Orthorhombic La2Rh from first principles

La2Rh was built from La2Ir (Pnnm) by replacing Ir by Rh.

Method
We optimised the atoms and lattice with plane-wave r2SCAN in our DFT code, keeping the symmetry. For comparison we relaxed it with the hybrid HSE06 (our DFT code).

Computing times, on virtual CPUs of a shared AMD EPYC server
Method | k-points | One run
r2SCAN (our DFT code) | 5×5×8 | 58 s on 1 CPU
r2SCAN+SOC (our DFT code) | 5×5×8 | 53 s on 2 CPUs
HSE06 (our DFT code) | 4×4×7 | 89 s on 2 CPUs
One run is the wall time to compute the 6-atom cell from scratch, at fixed geometry with those k-points, plus any analysis of its bands, orbitals and charges, which differs between methods.

The plasma energy is the unscreened one, from the bands' slopes on the Fermi surface, which was sampled on a fine grid of its own, and not on the k-mesh. It is not the plasmon's energy, which is shifted by transitions between bands. Among metals that have been measured, Drude fits to optical data mostly come within 10% of such values for simple and noble metals. They are up to about 40% lower for transition metals and their compounds, and lower still for strongly correlated ones. The mean over directions is a root mean square. The resistivity is only the part that phonons cause in a perfect, ordered crystal, by the Boltzmann equation with harmonic phonons and no thermal expansion. In tests, half of 74 compounds measured 1.1 to 2 times r2SCAN's value, or 1.2 to 2.1 times PBEsol's, in part from their defects. A quarter measured more, carbides often several times as much, and a few about a third less than was computed. With a mean free path under about 3 nm a real metal's resistivity begins to saturate. That is left out, and may be why PBEsol puts titanium's and vanadium's about 25% high. Vanadium's is 60% high in r2SCAN, which makes its coupling too strong. The mean over directions is the inverse of the mean conductivity, and is near a polycrystal's value. HSE06 tends to make a metal's bands too wide and its moments too large, so a GGA is often nearer to measurement.

Structure
data_La2Rh
_symmetry_space_group_name_H-M 'Pnnm'
_symmetry_Int_Tables_number 58
_cell_length_a 6.797
_cell_length_b 6.802
_cell_length_c 4.273
_cell_angle_alpha 90
_cell_angle_beta 90
_cell_angle_gamma 90
loop_
_atom_site_label
_atom_site_fract_x
_atom_site_fract_y
_atom_site_fract_z
La1 0.2774 0.3316 0
Rh1 0 0 0

Properties
Property | r2SCAN | HSE06
Formation energy (eV/atom) | −0.590 | −0.677
Volume per atom (Å³) | 32.93 | 33.11
Resistivity from phonons at 300 K (mean over directions), in μΩ cm | 102.5 | n/a
Drude plasma energy (mean over directions), in eV | 2.94 | n/a

It has no band gap in r2SCAN. It has none in HSE06 either. r2SCAN-L in the program VASP has no result, as it failed a test of convergence.

Stability
At 0 K, r2SCAN finds no imaginary vibration in a supercell of 72 atoms.